Relaxed structures: BeZn3Se4

Films of BeZn3Se4 with (11-20) faces were cut to different thicknesses. Each has the bulk's composition, and bare surfaces. Indices refer to the conventional cell of the ordered crystal (R3m). On the cubic axes of the simpler crystal in which Be and Zn aren't told apart, (11-20) is of the type {110}. The in-plane lattice was held at the bulk's, and all atoms relaxed.

BeZn3Se4 (R3m), relaxed in r2SCAN+rVV10:
{"group": "R3m", "cell": {"a": 3.904, "c": 38.376}, "sites": [["Be", "3a", 0, 0, 0.9997], ["Se", "3a", 0, 0, 0.1892], ["Se", "3a", 0, 0, 0.4365], ["Se", "3a", 0, 0, 0.6834], ["Se", "3a", 0, 0, 0.9419], ["Zn", "3a", 0, 0, 0.2525], ["Zn", "3a", 0, 0, 0.4998], ["Zn", "3a", 0, 0, 0.747]]}

The (11-20) surface of BeZn3Se4 (R3m), 3.9 Å film, relaxed in HSE06:
16
Lattice="13.0978 0.0024 0 -1.1841 6.7138 0 0 0 14.949" pbc="T T F"
Se 8.851 0.125 6.243
Se 5.219 1.91 6.24
Se 1.549 3.683 6.287
Se 11.409 5.268 6.64
Zn 6.609 0.154 7.136
Zn 2.97 1.93 7.111
Be -0.423 3.574 7.159
Zn 9.083 5.184 7.263
Zn 9.676 1.827 7.686
Be 0.169 0.217 7.79
Zn 6.017 3.511 7.813
Zn 2.378 5.287 7.838
Se 12.001 1.911 8.309
Se 2.141 0.326 8.662
Se 8.259 3.482 8.706
Se 4.627 5.267 8.709

The (11-20) surface of BeZn3Se4 (R3m), 3.9 Å film, relaxed in PBEsol:
16
Lattice="12.9665 0.0027 0 -1.172 6.6456 0 0 0 14.949" pbc="T T F"
Se 8.759 0.134 6.242
Se 5.169 1.885 6.237
Se 1.544 3.634 6.279
Se 11.283 5.219 6.605
Zn 2.951 1.905 7.132
Zn 6.544 0.153 7.153
Be -0.422 3.54 7.17
Zn 8.986 5.138 7.264
Zn 9.572 1.815 7.685
Be 0.164 0.217 7.779
Zn 5.958 3.476 7.796
Zn 2.365 5.227 7.817
Se 11.869 1.897 8.344
Se 2.13 0.311 8.67
Se 8.173 3.457 8.708
Se 4.583 5.208 8.712

The (11-20) surface of BeZn3Se4 (R3m), 3.9 Å film, relaxed in r2SCAN:
16
Lattice="13.0376 0.0009 0 -1.1794 6.6873 0 0 0 14.949" pbc="T T F"
Se 8.806 0.123 6.25
Se 5.199 1.898 6.244
Se 1.555 3.664 6.291
Se 11.342 5.249 6.627
Zn 6.579 0.154 7.146
Zn 2.968 1.924 7.123
Be -0.425 3.562 7.16
Zn 9.034 5.162 7.264
Zn 9.624 1.818 7.685
Be 0.164 0.219 7.789
Zn 5.99 3.498 7.803
Zn 2.379 5.267 7.826
Se 11.932 1.906 8.322
Se 2.144 0.32 8.658
Se 8.216 3.467 8.699
Se 4.609 5.242 8.705

The (11-20) surface of BeZn3Se4 (R3m), 3.9 Å film, relaxed in r2SCAN+rVV10:
16
Lattice="12.9835 0.0003 0 -1.1748 6.6613 0 0 0 14.949" pbc="T T F"
Se 8.768 0.119 6.242
Se 5.179 1.89 6.235
Se 1.552 3.651 6.282
Se 11.294 5.234 6.618
Zn 6.55 0.151 7.149
Zn 2.957 1.916 7.125
Be -0.423 3.551 7.157
Zn 8.994 5.138 7.267
Zn 9.581 1.807 7.682
Be 0.164 0.221 7.792
Zn 5.963 3.482 7.8
Zn 2.37 5.247 7.824
Se 11.881 1.903 8.332
Se 2.139 0.321 8.667
Se 8.181 3.449 8.707
Se 4.591 5.221 8.714

The (11-20) surface of BeZn3Se4 (R3m), 5.8 Å film, relaxed in HSE06:
24
Lattice="13.0978 0.0024 0 -1.1841 6.7138 0 0 0 16.8981" pbc="T T F"
Se 8.982 0.406 6.288
Se 5.289 2.088 6.268
Se 1.548 3.746 6.314
Se 11.496 5.384 6.561
Zn 6.651 0.193 6.811
Zn 2.965 1.882 6.798
Zn 9.126 5.225 6.87
Be -0.475 3.567 7.022
Se 2.19 0.291 8.449
Zn 9.544 1.496 8.449
Se 12.015 1.983 8.449
Zn 5.813 3.138 8.449
Se 8.263 3.605 8.449
Zn 2.18 4.842 8.449
Se 4.632 5.314 8.449
Be 11.919 6.551 8.449
Be -0.475 3.567 9.876
Zn 9.126 5.225 10.028
Zn 6.651 0.193 10.087
Zn 2.965 1.882 10.1
Se 11.496 5.384 10.337
Se 8.982 0.406 10.611
Se 5.289 2.088 10.63
Se 1.548 3.746 10.584

The (11-20) surface of BeZn3Se4 (R3m), 5.8 Å film, relaxed in PBEsol:
24
Lattice="12.9665 0.0027 0 -1.172 6.6456 0 0 0 16.8981" pbc="T T F"
Se 8.888 0.406 6.298
Se 5.247 2.074 6.275
Se 1.546 3.717 6.317
Se 11.377 5.342 6.554
Zn 2.952 1.879 6.848
Zn 6.585 0.199 6.865
Zn 9.034 5.185 6.922
Be -0.471 3.533 7.042
Se 2.173 0.276 8.449
Zn 9.437 1.456 8.449
Se 11.879 1.946 8.449
Zn 5.75 3.081 8.449
Se 8.172 3.55 8.449
Zn 2.149 4.769 8.449
Se 4.577 5.237 8.449
Be 11.783 6.489 8.449
Be -0.471 3.533 9.856
Zn 6.585 0.199 10.033
Zn 9.034 5.185 9.976
Zn 2.952 1.879 10.051
Se 11.377 5.342 10.344
Se 8.888 0.406 10.6
Se 5.247 2.074 10.623
Se 1.546 3.717 10.581

The (11-20) surface of BeZn3Se4 (R3m), 5.8 Å film, relaxed in r2SCAN:
24
Lattice="13.0376 0.0009 0 -1.1794 6.6873 0 0 0 16.8981" pbc="T T F"
Se 8.936 0.402 6.297
Se 5.27 2.078 6.276
Se 1.557 3.73 6.319
Se 11.427 5.366 6.551
Zn 6.622 0.199 6.841
Zn 2.964 1.881 6.826
Zn 9.077 5.21 6.896
Be -0.477 3.554 7.012
Se 2.192 0.282 8.449
Zn 9.494 1.481 8.449
Se 11.947 1.976 8.449
Zn 5.785 3.115 8.449
Se 8.22 3.583 8.449
Zn 2.176 4.812 8.449
Se 4.613 5.284 8.449
Be 11.857 6.526 8.449
Be -0.477 3.554 9.886
Zn 9.077 5.21 10.002
Zn 6.622 0.199 10.057
Zn 2.964 1.881 10.072
Se 11.427 5.366 10.347
Se 8.936 0.402 10.601
Se 5.27 2.078 10.622
Se 1.557 3.73 10.579

The (11-20) surface of BeZn3Se4 (R3m), 5.8 Å film, relaxed in r2SCAN+rVV10:
24
Lattice="12.9835 0.0003 0 -1.1748 6.6613 0 0 0 16.8981" pbc="T T F"
Se 8.9 0.404 6.296
Se 5.252 2.074 6.274
Se 1.554 3.72 6.317
Se 11.379 5.351 6.551
Zn 6.594 0.196 6.845
Zn 2.953 1.872 6.83
Zn 9.035 5.188 6.9
Be -0.477 3.54 7.01
Se 2.185 0.279 8.449
Zn 9.453 1.468 8.449
Se 11.897 1.967 8.449
Zn 5.758 3.095 8.449
Se 8.183 3.564 8.449
Zn 2.166 4.786 8.449
Se 4.593 5.26 8.449
Be 11.803 6.505 8.449
Be -0.477 3.54 9.888
Zn 9.035 5.188 9.998
Zn 6.594 0.196 10.053
Zn 2.953 1.872 10.068
Se 11.379 5.351 10.347
Se 8.9 0.404 10.602
Se 5.252 2.074 10.624
Se 1.554 3.72 10.581

The (11-20) surface of BeZn3Se4 (R3m), 7.8 Å film, relaxed in HSE06:
32
Lattice="13.0978 0.0024 0 -1.1841 6.7138 0 0 0 18.8471" pbc="T T F"
Se 8.992 0.401 6.197
Se 5.277 2.082 6.202
Se 1.528 3.73 6.248
Se 11.504 5.402 6.641
Zn 6.685 0.249 6.853
Zn 2.973 1.923 6.87
Zn 9.136 5.289 6.983
Be -0.446 3.594 7.105
Zn 2.236 4.93 8.249
Zn 9.581 1.57 8.259
Zn 5.863 3.219 8.275
Be -1.168 6.619 8.447
Se 2.206 0.335 8.509
Se 12.029 2.018 8.49
Se 8.297 3.65 8.518
Se 4.663 5.362 8.45
Se 8.889 0.293 10.329
Se 1.614 3.692 10.338
Se 5.255 2.005 10.397
Be -0.576 3.262 10.401
Se 11.437 5.375 10.357
Zn 2.828 1.573 10.598
Zn 8.989 4.927 10.588
Zn 5.271 6.576 10.572
Be 0.146 0.238 11.743
Zn 9.728 1.932 11.864
Zn 6.093 3.606 11.994
Zn 2.381 5.28 11.977
Se 12.096 2.045 12.206
Se 2.12 0.373 12.599
Se 8.4 3.758 12.65
Se 4.685 5.439 12.645

The (11-20) surface of BeZn3Se4 (R3m), 7.8 Å film, relaxed in PBEsol:
32
Lattice="12.9665 0.0027 0 -1.172 6.6456 0 0 0 18.8471" pbc="T T F"
Se 8.899 0.403 6.218
Se 5.232 2.068 6.22
Se 1.529 3.7 6.259
Se 11.384 5.36 6.637
Zn 6.623 0.261 6.914
Zn 2.959 1.921 6.926
Zn 9.042 5.251 7.037
Be -0.439 3.565 7.131
Zn 9.476 1.536 8.276
Zn 5.801 3.171 8.289
Zn 2.214 4.865 8.26
Se 2.19 0.323 8.521
Se 11.896 1.988 8.502
Se 8.208 3.601 8.531
Se 4.615 5.297 8.466
Be 11.796 6.555 8.455
Se 8.794 0.279 10.316
Se 1.604 3.646 10.326
Se 11.31 5.311 10.345
Se 5.201 1.974 10.381
Be 12.382 3.232 10.392
Zn 2.8 1.542 10.587
Zn 8.89 4.859 10.572
Zn 5.215 6.494 10.558
Be 0.147 0.242 11.716
Zn 9.628 1.928 11.81
Zn 6.037 3.584 11.934
Zn 2.373 5.244 11.921
Se 11.97 2.037 12.21
Se 2.115 0.377 12.588
Se 8.313 3.726 12.629
Se 4.646 5.39 12.627

The (11-20) surface of BeZn3Se4 (R3m), 7.8 Å film, relaxed in r2SCAN:
32
Lattice="13.0376 0.0009 0 -1.1794 6.6873 0 0 0 18.8471" pbc="T T F"
Se 8.944 0.398 6.214
Se 5.26 2.075 6.217
Se 1.539 3.716 6.259
Se 11.434 5.383 6.628
Zn 6.656 0.256 6.885
Zn 2.974 1.926 6.899
Zn 9.085 5.274 7.006
Be -0.449 3.582 7.095
Zn 9.529 1.553 8.27
Zn 5.836 3.199 8.285
Zn 2.231 4.902 8.258
Be 11.868 6.596 8.439
Se 2.207 0.329 8.509
Se 11.96 2.009 8.487
Se 8.256 3.629 8.52
Se 4.644 5.335 8.455
Se 8.845 0.286 10.327
Se 1.618 3.673 10.338
Se 5.234 1.991 10.392
Be 12.458 3.252 10.408
Se 11.371 5.353 10.36
Zn 2.821 1.559 10.589
Zn 8.939 4.897 10.577
Zn 5.246 6.543 10.562
Be 0.141 0.238 11.752
Zn 9.675 1.93 11.841
Zn 2.385 5.269 11.948
Zn 6.066 3.6 11.962
Se 12.024 2.039 12.219
Se 2.129 0.372 12.588
Se 8.354 3.742 12.634
Se 4.67 5.418 12.63

The (11-20) surface of BeZn3Se4 (R3m), 7.8 Å film, relaxed in r2SCAN+rVV10:
32
Lattice="12.9835 0.0003 0 -1.1748 6.6613 0 0 0 18.8471" pbc="T T F"
Se 8.908 0.4 6.213
Se 5.241 2.071 6.217
Se 1.536 3.704 6.256
Se 11.386 5.367 6.629
Zn 6.629 0.256 6.896
Zn 2.964 1.919 6.909
Zn 9.043 5.253 7.016
Be -0.448 3.569 7.095
Zn 9.489 1.542 8.271
Zn 5.81 3.181 8.287
Zn 2.221 4.879 8.258
Be 11.815 6.572 8.442
Se 2.2 0.327 8.516
Se 11.91 2.001 8.491
Se 8.22 3.611 8.528
Se 4.624 5.312 8.461
Se 8.807 0.281 10.319
Se 1.613 3.657 10.331
Se 5.212 1.981 10.386
Be 12.402 3.241 10.405
Se 11.323 5.332 10.356
Zn 2.809 1.548 10.59
Zn 8.901 4.873 10.577
Zn 5.222 6.512 10.56
Be 0.14 0.238 11.752
Zn 9.631 1.922 11.831
Zn 2.377 5.249 11.938
Zn 6.042 3.587 11.951
Se 11.973 2.037 12.219
Se 2.123 0.374 12.591
Se 8.321 3.73 12.634
Se 4.654 5.401 12.63

The (11-20) surface of BeZn3Se4 (R3m), 9.7 Å film, relaxed in HSE06:
40
Lattice="13.0978 0.0024 0 -1.1841 6.7138 0 0 0 20.7962" pbc="T T F"
Se 9.018 0.463 6.217
Se 5.286 2.118 6.183
Se 1.519 3.75 6.275
Se 11.519 5.417 6.67
Zn 6.697 0.281 6.798
Zn 2.979 1.938 6.811
Zn 9.148 5.321 6.921
Be -0.447 3.603 7.142
Zn 9.595 1.58 8.328
Zn 5.868 3.233 8.283
Zn 2.227 4.928 8.301
Se 2.203 0.337 8.429
Se 8.298 3.66 8.416
Se 4.663 5.372 8.369
Se 12.038 2.028 8.544
Be -1.166 6.622 8.497
Se 8.937 0.347 10.398
Zn 2.876 1.611 10.398
Se 5.291 2.045 10.398
Be 12.512 3.295 10.398
Se 1.614 3.724 10.398
Zn 9.001 4.941 10.398
Se 11.454 5.414 10.398
Zn 5.313 6.61 10.398
Se 12.038 2.028 12.252
Be -1.166 6.622 12.299
Se 2.203 0.337 12.367
Se 8.298 3.66 12.38
Se 4.663 5.372 12.427
Zn 9.595 1.58 12.468
Zn 5.868 3.233 12.513
Zn 2.227 4.928 12.495
Be -0.447 3.603 13.654
Zn 9.148 5.321 13.875
Zn 6.697 0.281 13.999
Zn 2.979 1.938 13.985
Se 11.519 5.417 14.127
Se 1.519 3.75 14.522
Se 9.018 0.463 14.58
Se 5.286 2.118 14.613

The (11-20) surface of BeZn3Se4 (R3m), 9.7 Å film, relaxed in PBEsol:
40
Lattice="12.9665 0.0027 0 -1.172 6.6456 0 0 0 20.7962" pbc="T T F"
Se 8.923 0.464 6.248
Se 5.244 2.106 6.214
Se 1.521 3.723 6.295
Se 11.401 5.377 6.673
Zn 6.632 0.292 6.873
Zn 2.969 1.939 6.88
Zn 9.056 5.284 6.989
Be -0.438 3.575 7.176
Zn 9.49 1.548 8.35
Zn 5.81 3.189 8.307
Zn 2.204 4.866 8.323
Se 2.187 0.328 8.449
Se 8.212 3.613 8.44
Se 4.613 5.305 8.396
Be 11.8 6.561 8.511
Se 11.905 1.997 8.558
Se 8.841 0.337 10.398
Zn 2.853 1.589 10.398
Se 5.241 2.019 10.398
Be 12.371 3.259 10.398
Se 1.601 3.68 10.398
Zn 8.906 4.884 10.398
Se 11.33 5.353 10.398
Zn 5.257 6.534 10.398
Se 11.905 1.997 12.238
Se 2.187 0.328 12.347
Be 11.8 6.561 12.286
Zn 9.49 1.548 12.447
Se 8.212 3.613 12.356
Se 4.613 5.305 12.4
Zn 5.81 3.189 12.489
Zn 2.204 4.866 12.473
Be -0.438 3.575 13.621
Zn 9.056 5.284 13.807
Zn 6.632 0.292 13.924
Zn 2.969 1.939 13.916
Se 11.401 5.377 14.123
Se 8.923 0.464 14.548
Se 1.521 3.723 14.501
Se 5.244 2.106 14.582

The (11-20) surface of BeZn3Se4 (R3m), 9.7 Å film, relaxed in r2SCAN:
40
Lattice="13.0376 0.0009 0 -1.1794 6.6873 0 0 0 20.7962" pbc="T T F"
Se 8.97 0.459 6.237
Se 5.269 2.11 6.204
Se 1.532 3.738 6.288
Se 11.449 5.4 6.656
Zn 6.667 0.288 6.838
Zn 2.981 1.941 6.849
Zn 9.097 5.306 6.953
Be -0.448 3.593 7.131
Zn 9.542 1.566 8.339
Zn 5.842 3.215 8.297
Zn 2.224 4.903 8.312
Se 2.205 0.332 8.436
Se 8.257 3.641 8.427
Se 4.644 5.345 8.383
Se 11.969 2.019 8.539
Be 11.871 6.598 8.491
Se 8.892 0.341 10.398
Zn 2.867 1.6 10.398
Se 5.268 2.032 10.398
Be 12.448 3.279 10.398
Se 1.618 3.706 10.398
Zn 8.952 4.918 10.398
Se 11.388 5.39 10.398
Zn 5.288 6.58 10.398
Se 11.969 2.019 12.257
Be 11.871 6.598 12.305
Se 2.205 0.332 12.36
Se 8.257 3.641 12.369
Se 4.644 5.345 12.413
Zn 9.542 1.566 12.457
Zn 5.842 3.215 12.499
Zn 2.224 4.903 12.484
Be -0.448 3.593 13.665
Zn 9.097 5.306 13.843
Zn 2.981 1.941 13.947
Zn 6.667 0.288 13.958
Se 11.449 5.4 14.141
Se 1.532 3.738 14.508
Se 8.97 0.459 14.559
Se 5.269 2.11 14.592

The (11-20) surface of BeZn3Se4 (R3m), 9.7 Å film, relaxed in r2SCAN+rVV10:
40
Lattice="12.9835 0.0003 0 -1.1748 6.6613 0 0 0 20.7962" pbc="T T F"
Se 8.934 0.462 6.241
Se 5.251 2.107 6.208
Se 1.53 3.727 6.29
Se 11.401 5.384 6.659
Zn 6.64 0.288 6.851
Zn 2.971 1.933 6.861
Zn 9.056 5.285 6.964
Be -0.447 3.579 7.134
Zn 9.502 1.555 8.345
Zn 5.816 3.197 8.304
Zn 2.215 4.88 8.319
Se 2.197 0.329 8.443
Se 8.221 3.624 8.436
Se 4.625 5.322 8.39
Se 11.919 2.01 8.545
Be 11.817 6.575 8.497
Se 8.854 0.338 10.398
Zn 2.856 1.592 10.398
Se 5.248 2.022 10.398
Be 12.393 3.267 10.398
Se 1.612 3.691 10.398
Zn 8.915 4.895 10.398
Se 11.339 5.368 10.398
Zn 5.265 6.55 10.398
Se 11.919 2.01 12.251
Be 11.817 6.575 12.3
Se 2.197 0.329 12.353
Se 8.221 3.624 12.361
Se 4.625 5.322 12.406
Zn 9.502 1.555 12.451
Zn 5.816 3.197 12.492
Zn 2.215 4.88 12.478
Be -0.447 3.579 13.662
Zn 9.056 5.285 13.832
Zn 6.64 0.288 13.945
Zn 2.971 1.933 13.936
Se 11.401 5.384 14.137
Se 1.53 3.727 14.506
Se 8.934 0.462 14.555
Se 5.251 2.107 14.588
